Relaxed structures: Pd3B

In Pd3B, one Pd atom in 24 (13-fold site) was replaced by Cu, Ag or Pt. All runs used one cell of 32 atoms, in which the atoms and the lattice relaxed.

Cu substituting for Pd (13-fold site) in Pd3B (Pnma), 1 in 24, relaxed in r2SCAN:
32
Lattice="-5.472 0.0064 -4.8582 5.4698 0.0045 -4.8557 0.0013 -7.5923 0.0085" pbc="T T T"
Pd 0.206 -5.692 -8.934
Pd -0.984 -3.229 -8.12
Pd -0.956 -0.503 -8.113
B 0.61 -1.88 -7.606
B -0.644 -5.698 -6.986
Pd -2.944 -1.879 -6.53
Pd 2.507 -1.885 -6.522
Cu 1 -7.091 -6.445
Pd 0.985 -4.44 -6.449
Pd -1.71 -7.037 -5.693
Pd 3.665 -7.04 -5.7
Pd -1.754 -4.32 -5.693
Pd 3.725 -4.327 -5.694
Pd -0.198 -1.882 -5.63
B -3.344 -5.678 -5.167
B 2.14 -5.668 -5.12
B -2.126 -1.895 -4.546
B 3.341 -1.879 -4.538
Pd 0.217 -5.716 -4.112
Pd -3.721 -3.242 -4.005
Pd 1.747 -3.25 -4.025
Pd -3.712 -0.513 -3.992
Pd 1.742 -0.522 -4.038
Pd -0.979 -3.253 -3.274
Pd -0.982 -0.546 -3.267
Pd -2.526 -5.699 -3.187
Pd 2.93 -5.683 -3.159
B 0.611 -1.895 -2.733
B -0.613 -5.695 -2.112
Pd 0.98 -7.046 -1.569
Pd 0.981 -4.332 -1.579
Pd -0.213 -1.887 -0.749

Cu substituting for Pd (13-fold site) in Pd3B (Pnma), 1 in 24, relaxed in PBEsol:
32
Lattice="-5.441 0.0046 -4.8271 5.4393 0.0012 -4.8251 0.0024 -7.5101 0.0045" pbc="T T T"
Pd 0.201 -5.63 -8.898
Pd -0.984 -3.209 -8.061
Pd -0.952 -0.493 -8.046
B 0.612 -1.873 -7.556
B -0.639 -5.646 -6.946
Pd -2.92 -1.862 -6.507
Pd 2.5 -1.87 -6.495
Cu 1 -7.019 -6.415
Pd 0.982 -4.377 -6.422
Pd 3.661 -6.979 -5.652
Pd -1.738 -4.271 -5.651
Pd -1.704 -6.974 -5.645
Pd 3.707 -4.277 -5.65
Pd -0.191 -1.867 -5.581
B -3.33 -5.619 -5.13
B 2.122 -5.617 -5.094
B -2.108 -1.871 -4.525
B 3.328 -1.855 -4.514
Pd 0.209 -5.652 -4.103
Pd -3.702 -3.218 -3.995
Pd 1.733 -3.224 -4.013
Pd -3.697 -0.501 -3.975
Pd 1.726 -0.507 -4.024
Pd -2.517 -5.64 -3.15
Pd -0.979 -3.228 -3.243
Pd -0.98 -0.533 -3.235
Pd 2.91 -5.625 -3.132
B 0.613 -1.877 -2.712
B -0.612 -5.633 -2.106
Pd 0.981 -6.98 -1.574
Pd 0.981 -4.276 -1.585
Pd -0.204 -1.868 -0.729

Ag substituting for Pd (13-fold site) in Pd3B (Pnma), 1 in 24, relaxed in r2SCAN:
32
Lattice="-5.501 -0.0159 -4.895 5.4708 -0.0047 -4.8609 -0.0078 -7.6417 -0.0162" pbc="T T T"
Pd 0.17 -5.776 -8.992
Pd -1.009 -3.321 -8.165
Pd -1.012 -0.598 -8.182
B 0.581 -1.965 -7.66
B -0.722 -5.568 -7.079
Pd -2.976 -1.936 -6.56
Pd 2.508 -1.927 -6.556
Ag 0.981 -7.176 -6.505
Pd 0.972 -4.426 -6.479
Pd -1.752 -7.09 -5.767
Pd 3.666 -7.063 -5.707
Pd -1.795 -4.369 -5.711
Pd 3.734 -4.348 -5.742
Pd -0.229 -1.946 -5.659
B -3.38 -5.775 -5.22
B 2.154 -5.568 -5.095
B -2.138 -1.932 -4.576
B 3.331 -1.916 -4.573
Pd 0.208 -5.76 -4.128
Pd -3.73 -0.572 -4.077
Pd -3.745 -3.291 -4.041
Pd 1.759 -3.299 -4.039
Pd 1.737 -0.577 -3.998
Pd -0.98 -3.282 -3.306
Pd -1.005 -0.562 -3.291
Pd 2.911 -5.763 -3.166
Pd -2.53 -5.743 -3.244
B 0.596 -1.929 -2.747
B -0.625 -5.74 -2.136
Pd 0.955 -7.099 -1.597
Pd 0.978 -4.375 -1.585
Pd -0.221 -1.908 -0.77

Ag substituting for Pd (13-fold site) in Pd3B (Pnma), 1 in 24, relaxed in PBEsol:
32
Lattice="-5.4647 -0.0152 -4.8602 5.4409 -0.0065 -4.8333 -0.0061 -7.554 -0.0171" pbc="T T T"
Pd 0.171 -5.705 -8.954
Pd -1.007 -3.287 -8.103
Pd -1.002 -0.577 -8.114
B 0.589 -1.944 -7.602
B -0.704 -5.536 -7.025
Ag 0.983 -7.089 -6.471
Pd 0.973 -4.359 -6.451
Pd -2.947 -1.912 -6.533
Pd 2.504 -1.907 -6.532
Pd -1.736 -7.023 -5.716
Pd 3.66 -7.003 -5.665
Pd -1.774 -4.314 -5.668
Pd 3.718 -4.298 -5.694
Pd -0.217 -1.922 -5.605
B -3.36 -5.705 -5.179
B 2.136 -5.533 -5.077
B -2.119 -1.905 -4.55
B 3.32 -1.89 -4.548
Pd 0.202 -5.69 -4.117
Pd -3.711 -0.553 -4.054
Pd -3.725 -3.26 -4.03
Pd 1.743 -3.266 -4.026
Pd 1.726 -0.556 -3.988
Pd -0.98 -3.253 -3.272
Pd -0.999 -0.545 -3.258
Pd -2.518 -5.675 -3.205
Pd 2.895 -5.694 -3.14
B 0.601 -1.907 -2.725
B -0.623 -5.673 -2.129
Pd 0.958 -7.027 -1.6
Pd 0.978 -4.314 -1.591
Pd -0.212 -1.887 -0.748

Pt substituting for Pd (13-fold site) in Pd3B (Pnma), 1 in 24, relaxed in r2SCAN:
32
Lattice="-5.4772 -0.0014 -4.8523 5.4842 0.0006 -4.8602 -0.0014 -7.655 -0.0006" pbc="T T T"
Pd 0.225 -5.738 -8.957
Pd -0.982 -3.284 -8.14
Pd -0.985 -0.559 -8.135
B 0.61 -1.935 -7.607
B -0.587 -5.762 -6.961
Pd -2.956 -1.912 -6.51
Pd 2.53 -1.905 -6.51
Pt 0.988 -7.082 -6.427
Pd 0.984 -4.341 -6.433
Pd -1.766 -7.109 -5.699
Pd 3.748 -7.108 -5.714
Pd -1.748 -4.381 -5.713
Pd 3.721 -4.38 -5.712
Pd -0.215 -1.897 -5.627
B 2.126 -5.763 -5.197
B -3.341 -5.734 -5.181
B -2.13 -1.912 -4.533
B 3.353 -1.927 -4.534
Pd 0.21 -5.734 -4.069
Pd -3.719 -3.279 -4.007
Pd 1.756 -3.277 -4
Pd -3.729 -0.555 -3.989
Pd 1.759 -0.556 -4.011
Pd -0.987 -3.275 -3.28
Pd -0.98 -0.553 -3.276
Pd -2.528 -5.742 -3.197
Pd 2.963 -5.742 -3.211
B 0.609 -1.919 -2.748
B -0.605 -5.738 -2.101
Pd 0.993 -7.105 -1.58
Pd 0.984 -4.376 -1.58
Pd -0.215 -1.915 -0.77

Pt substituting for Pd (13-fold site) in Pd3B (Pnma), 1 in 24, relaxed in PBEsol:
32
Lattice="-5.4443 -0.0026 -4.8269 5.4491 0.0005 -4.8324 -0.0021 -7.5669 -0.0017" pbc="T T T"
Pd 0.214 -5.674 -8.925
Pd -0.982 -3.258 -8.081
Pd -0.985 -0.545 -8.078
B 0.61 -1.915 -7.559
B -0.596 -5.688 -6.932
Pd -2.932 -1.893 -6.493
Pd 2.519 -1.884 -6.495
Pt 0.984 -7.013 -6.407
Pd 0.983 -4.286 -6.412
Pd -1.75 -7.037 -5.657
Pd 3.723 -7.034 -5.669
Pd -1.734 -4.322 -5.666
Pd 3.702 -4.319 -5.667
Pd -0.208 -1.878 -5.578
B 2.108 -5.689 -5.156
B -3.328 -5.67 -5.147
B -2.113 -1.89 -4.515
B 3.337 -1.905 -4.517
Pd 0.203 -5.67 -4.069
Pd -3.702 -3.252 -4.001
Pd 1.74 -3.249 -3.993
Pd -3.71 -0.539 -3.985
Pd 1.744 -0.541 -4.001
Pd -2.519 -5.676 -3.162
Pd 2.936 -5.677 -3.172
Pd -0.986 -3.248 -3.249
Pd -0.979 -0.537 -3.245
B 0.61 -1.897 -2.726
B -0.608 -5.673 -2.098
Pd 0.989 -7.033 -1.585
Pd 0.982 -4.317 -1.586
Pd -0.208 -1.893 -0.748
